Relaxed structures from a DFT study of ZnO (P63mc) with H on 2.08% of the O sites (8.8×10²⁰ cm⁻³); periodic array of neutral dopants, at the undoped r2SCAN lattice

They can include metastable forms, forms that only their symmetry keeps from distorting, and reference structures, such as a clean host or a free molecule. Many lattices were held, and may come from another functional.

A doped cell (1 H, 47 O and 48 Zn atoms), relaxed in r2SCAN on the undoped crystal's lattice:
96
Lattice="0 0 -10.4233 -9.7064 -5.604 0 -9.7064 5.604 0" pbc="T T T"
Zn -9.705 -3.738 -10.414
Zn -17.796 -0.931 -10.414
Zn -4.852 -0.931 -10.414
Zn -1.618 -0.934 -10.36
Zn -12.939 1.867 -10.414
Zn -9.709 1.867 -10.414
Zn -3.237 1.866 -10.414
O -6.47 -3.735 -8.455
O -14.56 -0.934 -8.458
O -11.324 -0.935 -8.455
O -8.089 -0.934 -8.458
O -6.472 1.869 -8.455
O -9.715 -3.742 -8.44
O -4.843 -0.938 -8.44
O -1.618 -0.934 -8.399
O -12.941 1.879 -8.44
O -9.708 1.879 -8.44
O -3.227 1.862 -8.44
O -8.099 4.666 -8.44
Zn -11.324 -4.661 -7.789
Zn -8.083 -4.667 -7.828
Zn -16.174 -1.868 -7.829
Zn -12.943 -1.865 -7.829
Zn -9.705 -1.865 -7.829
Zn -6.474 -1.868 -7.829
Zn -3.244 -1.873 -7.789
Zn -14.562 0.931 -7.829
Zn -11.324 0.928 -7.828
Zn -8.087 0.931 -7.829
Zn -4.858 0.937 -7.828
Zn -9.698 3.731 -7.789
O -8.085 -4.668 -5.846
O -12.942 -1.871 -5.847
O -9.706 -1.871 -5.847
O -6.468 -1.866 -5.847
O -3.222 -1.86 -5.788
O -14.557 0.935 -5.847
O -11.324 0.929 -5.846
O -8.092 0.935 -5.847
O -4.857 0.936 -5.846
O -1.618 0.919 -5.788
O -9.72 3.744 -5.788
O -6.474 3.738 -5.847
Zn -9.688 -3.727 -5.222
Zn -6.465 -3.733 -5.224
Zn -17.778 -0.923 -5.222
Zn -14.56 -0.934 -5.227
Zn -11.324 -0.94 -5.224
Zn -8.089 -0.934 -5.227
Zn -4.87 -0.923 -5.222
Zn -1.618 -0.934 -5.241
Zn -12.941 1.848 -5.222
Zn -9.708 1.848 -5.222
Zn -6.476 1.871 -5.224
Zn -3.254 1.877 -5.222
O -9.715 -3.77 -3.237
O -6.46 -3.729 -3.242
O -14.56 -0.934 -3.243
O -11.324 -0.947 -3.242
O -8.089 -0.934 -3.243
O -4.82 -0.924 -3.237
H -1.618 -0.934 -3.221
O -3.227 1.834 -3.237
O -12.917 1.892 -3.237
O -9.732 1.892 -3.237
O -6.482 1.875 -3.242
O -8.122 4.68 -3.237
Zn -8.066 -4.657 -2.596
Zn -11.324 -4.621 -2.584
Zn -16.182 -1.859 -2.614
Zn -12.947 -1.876 -2.614
Zn -9.701 -1.876 -2.614
Zn -6.467 -1.859 -2.614
Zn -3.278 -1.892 -2.584
Zn -14.55 0.933 -2.614
Zn -11.324 0.908 -2.596
Zn -8.098 0.933 -2.614
Zn -4.876 0.947 -2.596
Zn -9.664 3.712 -2.584
O -8.09 -4.671 -0.625
O -12.942 -1.879 -0.64
O -9.707 -1.879 -0.64
O -6.461 -1.863 -0.64
O -3.212 -1.854 -0.645
O -14.55 0.94 -0.64
O -11.324 0.935 -0.625
O -8.098 0.94 -0.64
O -4.852 0.933 -0.625
O -1.618 0.907 -0.645
O -9.73 3.75 -0.645
O -6.481 3.741 -0.64
Zn -6.465 -3.732 -0.008
Zn -14.56 -0.934 -0.014
Zn -11.324 -0.941 -0.008
Zn -8.089 -0.934 -0.014
Zn -6.477 1.872 -0.008

A doped cell (1 H, 47 O and 48 Zn atoms), relaxed in r2SCAN on the undoped crystal's lattice:
96
Lattice="0 0 -10.4233 -9.7064 -5.604 0 -9.7064 5.604 0" pbc="T T T"
Zn -4.864 -0.926 -10.395
Zn -1.617 -0.934 -10.369
Zn -12.94 1.854 -10.395
Zn -9.71 1.875 -10.422
Zn -3.231 1.862 -10.422
O -6.469 -3.735 -8.454
O -14.559 -0.935 -8.457
O -11.324 -0.935 -8.454
O -8.089 -0.933 -8.457
O -6.471 1.869 -8.454
O -9.715 -3.742 -8.447
O -4.844 -0.938 -8.426
O -1.617 -0.933 -8.407
O -12.941 1.878 -8.426
O -9.706 1.88 -8.446
O -3.225 1.862 -8.446
O -8.098 4.666 -8.447
Zn -11.323 -4.661 -7.793
Zn -8.085 -4.668 -7.831
Zn -16.175 -1.867 -7.831
Zn -12.942 -1.866 -7.829
Zn -9.705 -1.866 -7.831
Zn -6.479 -1.87 -7.825
Zn -3.238 -1.869 -7.783
Zn -14.565 0.928 -7.825
Zn -11.318 0.927 -7.826
Zn -8.087 0.933 -7.829
Zn -4.856 0.943 -7.826
Zn -9.698 3.733 -7.793
O -8.082 -4.666 -5.849
O -16.177 -1.866 -5.848
O -12.939 -1.872 -5.847
O -9.705 -1.868 -5.848
O -6.468 -1.865 -5.842
O -3.212 -1.854 -5.779
O -14.556 0.935 -5.842
O -11.321 0.931 -5.844
O -8.091 0.938 -5.847
O -4.854 0.939 -5.844
O -1.613 0.923 -5.796
O -9.714 3.745 -5.796
Zn -9.685 -3.723 -5.224
Zn -6.464 -3.732 -5.222
Zn -17.773 -0.922 -5.224
Zn -14.556 -0.937 -5.226
Zn -11.322 -0.939 -5.223
Zn -8.089 -0.93 -5.226
Zn -4.867 -0.921 -5.226
Zn -1.605 -0.926 -5.229
Zn -12.938 1.85 -5.226
Zn -9.706 1.852 -5.22
Zn -6.474 1.872 -5.223
Zn -3.249 1.877 -5.22
O -9.711 -3.765 -3.24
O -6.456 -3.728 -3.238
O -14.559 -0.949 -3.243
O -11.327 -0.945 -3.241
O -8.101 -0.926 -3.243
O -4.84 -0.922 -3.238
H -1.534 -0.886 -3.248
O -3.218 1.824 -3.235
O -12.924 1.873 -3.238
O -9.736 1.905 -3.235
O -6.482 1.871 -3.241
O -8.115 4.681 -3.24
Zn -11.312 -4.658 -2.607
Zn -8.066 -4.657 -2.6
Zn -12.942 -1.887 -2.613
Zn -9.709 -1.878 -2.613
Zn -6.492 -1.857 -2.612
Zn -14.561 0.91 -2.612
Zn -11.32 0.909 -2.592
Zn -8.105 0.944 -2.613
Zn -4.873 0.95 -2.592
Zn -9.69 3.741 -2.607
Zn -6.48 3.739 -2.613
Zn -3.385 -1.954 -2.539
O -1.617 0.903 -0.66
O -9.733 3.752 -0.66
O -8.089 -4.67 -0.629
O -12.941 -1.881 -0.639
O -9.708 -1.879 -0.638
O -6.463 -1.862 -0.637
O -3.223 -1.861 -0.624
O -14.55 0.937 -0.637
O -11.326 0.935 -0.622
O -8.099 0.941 -0.639
O -4.853 0.932 -0.622
O -6.481 3.74 -0.638
Zn -9.708 -3.741 0
Zn -6.466 -3.733 -0.008
Zn -14.56 -0.939 -0.012
Zn -11.325 -0.942 -0.007
Zn -8.093 -0.932 -0.012
Zn -6.478 1.871 -0.007
Zn -8.094 4.671 0
